Relaxed structures: Sr6GeN2

Films of Sr6GeN2 were cut with (010) or (110) faces. Each has the bulk's composition, and bare surfaces. Indices refer to the conventional cell of the ordered crystal (C2/m). The in-plane lattice was held at the bulk's, and all atoms relaxed.

Sr6GeN2 (C2/m), relaxed in PBEsol:
{"group": "C2/m", "cell": {"a": 13.289, "b": 5.274, "c": 9.297, "beta": 122.31}, "sites": [["Ge", "2a", 0, 0, 0], ["N", "4i", 0.1779, 0, 0.5831], ["Sr", "4i", 0.0242, 0, 0.6858], ["Sr", "4i", 0.1609, 0.5, 0.1065], ["Sr", "4i", 0.2104, 0.5, 0.5804]]}

The (010) surface of Sr6GeN2 (C2/m), 10.5 Å film, relaxed in r2SCAN:
36
Lattice="11.566 0.0023 0 -1.8 9.2402 0 0 0 20.9113" pbc="T T F"
Sr 1.894 0.031 6.318
Sr 7.871 9.211 6.318
Sr 5.115 1.493 6.406
Sr 4.651 7.749 6.406
Sr 8.056 3.492 6.487
Sr 1.71 5.751 6.487
N 7.514 0.931 6.707
N 2.252 8.311 6.707
Ge 4.883 4.621 6.784
Sr -0.373 3.111 8.784
Sr 10.139 6.131 8.784
Ge 0 0 8.888
N 8.749 3.792 8.95
N 1.017 5.451 8.95
Sr 7.766 1.273 9.176
Sr 2 7.97 9.176
Sr 3.14 4.044 9.314
Sr 6.626 5.199 9.314
Sr 1.743 0.577 11.597
Sr 8.023 8.665 11.597
Sr 8.683 3.351 11.736
Sr 1.083 5.892 11.736
N 7.7 0.832 11.961
Ge 4.883 4.621 12.024
N 2.066 8.411 11.961
Sr 5.256 1.51 12.128
Sr 4.51 7.733 12.128
Ge 0 0 14.127
N 8.935 3.692 14.205
N 0.831 5.55 14.205
Sr 8.393 1.132 14.424
Sr 1.373 8.111 14.424
Sr -0.232 3.128 14.505
Sr 9.998 6.114 14.505
Sr 2.989 4.59 14.593
Sr 6.777 4.653 14.593

The (010) surface of Sr6GeN2 (C2/m), 10.5 Å film, relaxed in PBEsol:
36
Lattice="11.4432 0 0 -1.7827 9.125 0 0 0 20.9113" pbc="T T F"
Sr 1.875 0.038 6.394
Sr 5.054 1.475 6.42
Sr 4.607 7.65 6.42
Sr 7.785 9.087 6.394
Sr 7.975 3.448 6.527
Sr 1.685 5.677 6.527
N 7.425 0.922 6.75
N 2.236 8.203 6.75
Ge 4.83 4.563 6.829
Sr -0.374 3.067 8.779
Sr 10.034 6.058 8.779
Ge 0 0 8.927
N 8.655 3.746 8.954
N 1.006 5.379 8.954
Sr 7.634 1.268 9.199
Sr 2.027 7.857 9.199
Sr 3.103 3.964 9.323
Sr 6.558 5.161 9.323
Sr 1.727 0.599 11.588
Sr 7.933 8.526 11.588
Sr 8.64 3.295 11.713
Sr 1.021 5.83 11.713
N 7.619 0.817 11.957
Ge 4.83 4.563 11.985
N 2.042 8.308 11.957
Sr 5.204 1.496 12.132
Sr 4.457 7.629 12.132
Ge 0 0 14.083
N 8.849 3.641 14.161
N 0.812 5.484 14.161
Sr 8.298 1.115 14.385
Sr 1.362 8.01 14.385
Sr -0.224 3.088 14.492
Sr 2.955 4.524 14.517
Sr 6.706 4.601 14.517
Sr 9.884 6.037 14.492

The (110) surface of Sr6GeN2 (C2/m), 9.5 Å film, relaxed in r2SCAN:
18
Lattice="7.2328 0.0066 0 -2.5517 8.1609 0 0 0 21.0118" pbc="T T F"
Sr 6.99 0.437 6.299
Sr 0.833 4.06 6.843
N 6.205 2.424 7.466
Sr 3.69 1.431 7.789
Sr 4.755 4.444 7.925
Ge -0.755 7.077 8.21
N 2.448 3.516 8.746
Sr 0.281 1.943 9.567
Sr 1.937 5.88 9.671
Sr -1.138 7.066 11.34
Sr 3.07 2.842 11.445
N 0.903 1.27 12.266
Ge 1.554 5.869 12.802
Sr 5.829 0.348 13.087
Sr -0.339 3.355 13.223
N 4.378 2.368 13.546
Sr 2.518 0.726 14.169
Sr 3.594 4.355 14.712

The (110) surface of Sr6GeN2 (C2/m), 9.5 Å film, relaxed in PBEsol:
18
Lattice="7.1486 0 0 -2.5293 8.0687 0 0 0 21.0118" pbc="T T F"
Sr 6.901 0.421 6.35
Sr 0.824 3.999 6.874
N 6.125 2.391 7.498
Sr 3.627 1.407 7.806
Sr 4.69 4.392 7.937
Ge -0.761 6.994 8.244
N 2.415 3.473 8.756
Sr 0.25 1.94 9.599
Sr 1.922 5.829 9.672
Sr -1.144 6.967 11.339
Sr 3.058 2.787 11.412
N 0.893 1.254 12.256
Ge 1.539 5.801 12.767
Sr 5.766 0.335 13.074
Sr -0.319 3.32 13.206
N 4.331 2.336 13.514
Sr 2.484 0.728 14.137
Sr 3.555 4.306 14.662
